Relaxed structures: HfWN2

In HfWN2, every W atom was replaced by V or Mo. Each began in the structure of HfWN2, and the atoms and the lattice relaxed within its symmetry.

HfWN2 (P3m1), unstable to distortion according to a learned potential, relaxed in r2SCAN:
{"group": "P3m1", "cell": {"a": 3.155, "c": 6.082}, "sites": [["Hf", "1a", 0, 0, 0.5177], ["N", "1a", 0, 0, 0.8541], ["N", "1c", "2/3", "1/3", 0.3602], ["W", "1c", "2/3", "1/3", 0.0379]]}

HfWN2 (P3m1), unstable to distortion according to a learned potential, relaxed in r2SCAN+SOC:
{"group": "P3m1", "cell": {"a": 3.154, "c": 6.081}, "sites": [["Hf", "1a", 0, 0, 0.5174], ["N", "1a", 0, 0, 0.8538], ["N", "1c", "2/3", "1/3", 0.3608], ["W", "1c", "2/3", "1/3", 0.0379]]}

HfVN2 (P-6m2), relaxed in r2SCAN:
{"group": "P-6m2", "cell": {"a": 3.575, "c": 4.33}, "sites": [["Hf", "1e", "2/3", "1/3", 0], ["N", "1c", "1/3", "2/3", 0], ["N", "1f", "2/3", "1/3", 0.5], ["V", "1d", "1/3", "2/3", 0.5]]}

HfVN2 (P-6m2), relaxed in r2SCAN+SOC:
{"group": "P-6m2", "cell": {"a": 3.574, "c": 4.327}, "sites": [["Hf", "1e", "2/3", "1/3", 0], ["N", "1c", "1/3", "2/3", 0], ["N", "1f", "2/3", "1/3", 0.5], ["V", "1d", "1/3", "2/3", 0.5]]}

HfMoN2 (P-6m2), relaxed in r2SCAN+SOC:
{"group": "P-6m2", "cell": {"a": 3.622, "c": 4.43}, "sites": [["Hf", "1e", "2/3", "1/3", 0], ["Mo", "1d", "1/3", "2/3", 0.5], ["N", "1c", "1/3", "2/3", 0], ["N", "1f", "2/3", "1/3", 0.5]]}
